Relaxed structures: TiCo

In TiCo, a fraction x of the Co atoms was replaced by Ni. Every composition used one cell of 8 atoms with 4 of these sites, and the atoms and the lattice relaxed.

TiCo (Cmcm), relaxed in r2SCAN:
{"group": "Cmcm", "cell": {"a": 2.942, "b": 17.707, "c": 4.002}, "sites": [["Co", "4c", 0, 0.3328, 0.25], ["Co", "4c", 0, 0.4422, 0.75], ["Ti", "4c", 0, 0.061, 0.75], ["Ti", "4c", 0, 0.1952, 0.25]]}

TiCo (Cmcm), relaxed in PBEsol:
{"group": "Cmcm", "cell": {"a": 2.935, "b": 17.579, "c": 3.971}, "sites": [["Co", "4c", 0, 0.3324, 0.25], ["Co", "4c", 0, 0.4418, 0.75], ["Ti", "4c", 0, 0.0609, 0.75], ["Ti", "4c", 0, 0.195, 0.25]]}

TiCo (Cmcm), relaxed in r2SCAN+rVV10:
{"group": "Cmcm", "cell": {"a": 2.933, "b": 17.659, "c": 3.992}, "sites": [["Co", "4c", 0, 0.3328, 0.25], ["Co", "4c", 0, 0.4422, 0.75], ["Ti", "4c", 0, 0.061, 0.75], ["Ti", "4c", 0, 0.1952, 0.25]]}

Ti4Co3Ni (Amm2), relaxed in r2SCAN+rVV10:
{"group": "Amm2", "cell": {"a": 4.021, "b": 2.964, "c": 17.516}, "sites": [["Co", "2a", 0, 0, 0.3324], ["Co", "2b", 0.5, 0, 0.4408], ["Co", "2b", 0.5, 0, 0.6668], ["Ni", "2a", 0, 0, 0.5604], ["Ti", "2a", 0, 0, 0.1956], ["Ti", "2a", 0, 0, 0.9382], ["Ti", "2b", 0.5, 0, 0.061], ["Ti", "2b", 0.5, 0, 0.8049]]}

Ti2CoNi (Amm2), relaxed in PBEsol:
{"group": "Amm2", "cell": {"a": 4.057, "b": 2.81, "c": 18.181}, "sites": [["Co", "2a", 0, 0, 0.3311], ["Co", "2a", 0, 0, 0.5758], ["Ni", "2b", 0.5, 0, 0.4238], ["Ni", "2b", 0.5, 0, 0.6683], ["Ti", "2a", 0, 0, 0.1964], ["Ti", "2a", 0, 0, 0.9431], ["Ti", "2b", 0.5, 0, 0.0563], ["Ti", "2b", 0.5, 0, 0.8052]]}

Ti2CoNi (Amm2), relaxed in r2SCAN+rVV10:
{"group": "Amm2", "cell": {"a": 4.059, "b": 2.82, "c": 18.271}, "sites": [["Co", "2a", 0, 0, 0.3312], ["Co", "2a", 0, 0, 0.5764], ["Ni", "2b", 0.5, 0, 0.4236], ["Ni", "2b", 0.5, 0, 0.6682], ["Ti", "2a", 0, 0, 0.1962], ["Ti", "2a", 0, 0, 0.9429], ["Ti", "2b", 0.5, 0, 0.0564], ["Ti", "2b", 0.5, 0, 0.8051]]}

Ti4CoNi3 (Amm2), unstable to distortion according to a learned potential, relaxed in PBEsol:
{"group": "Amm2", "cell": {"a": 4.084, "b": 2.782, "c": 18.36}, "sites": [["Co", "2a", 0, 0, 0.5765], ["Ni", "2a", 0, 0, 0.3332], ["Ni", "2b", 0.5, 0, 0.4198], ["Ni", "2b", 0.5, 0, 0.6689], ["Ti", "2a", 0, 0, 0.1944], ["Ti", "2a", 0, 0, 0.9474], ["Ti", "2b", 0.5, 0, 0.0559], ["Ti", "2b", 0.5, 0, 0.8039]]}

Ti4CoNi3 (Amm2), unstable to distortion according to a learned potential, relaxed in r2SCAN+rVV10:
{"group": "Amm2", "cell": {"a": 4.063, "b": 2.817, "c": 18.44}, "sites": [["Co", "2a", 0, 0, 0.5782], ["Ni", "2a", 0, 0, 0.333], ["Ni", "2b", 0.5, 0, 0.4188], ["Ni", "2b", 0.5, 0, 0.6692], ["Ti", "2a", 0, 0, 0.194], ["Ti", "2a", 0, 0, 0.9463], ["Ti", "2b", 0.5, 0, 0.0562], ["Ti", "2b", 0.5, 0, 0.8043]]}

TiNi (Cmcm), unstable to distortion according to a learned potential, relaxed in r2SCAN:
{"group": "Cmcm", "cell": {"a": 2.888, "b": 18.497, "c": 4.032}, "sites": [["Ni", "4c", 0, 0.3325, 0.25], ["Ni", "4c", 0, 0.4195, 0.75], ["Ti", "4c", 0, 0.056, 0.75], ["Ti", "4c", 0, 0.1955, 0.25]]}

TiNi (Cmcm), unstable to distortion according to a learned potential, relaxed in PBEsol:
{"group": "Cmcm", "cell": {"a": 2.798, "b": 18.409, "c": 4.083}, "sites": [["Ni", "4c", 0, 0.333, 0.25], ["Ni", "4c", 0, 0.4205, 0.75], ["Ti", "4c", 0, 0.0546, 0.75], ["Ti", "4c", 0, 0.1967, 0.25]]}

TiNi (Cmcm), unstable to distortion according to a learned potential, relaxed in r2SCAN+rVV10:
{"group": "Cmcm", "cell": {"a": 2.873, "b": 18.441, "c": 4.027}, "sites": [["Ni", "4c", 0, 0.3325, 0.25], ["Ni", "4c", 0, 0.4196, 0.75], ["Ti", "4c", 0, 0.0558, 0.75], ["Ti", "4c", 0, 0.1957, 0.25]]}
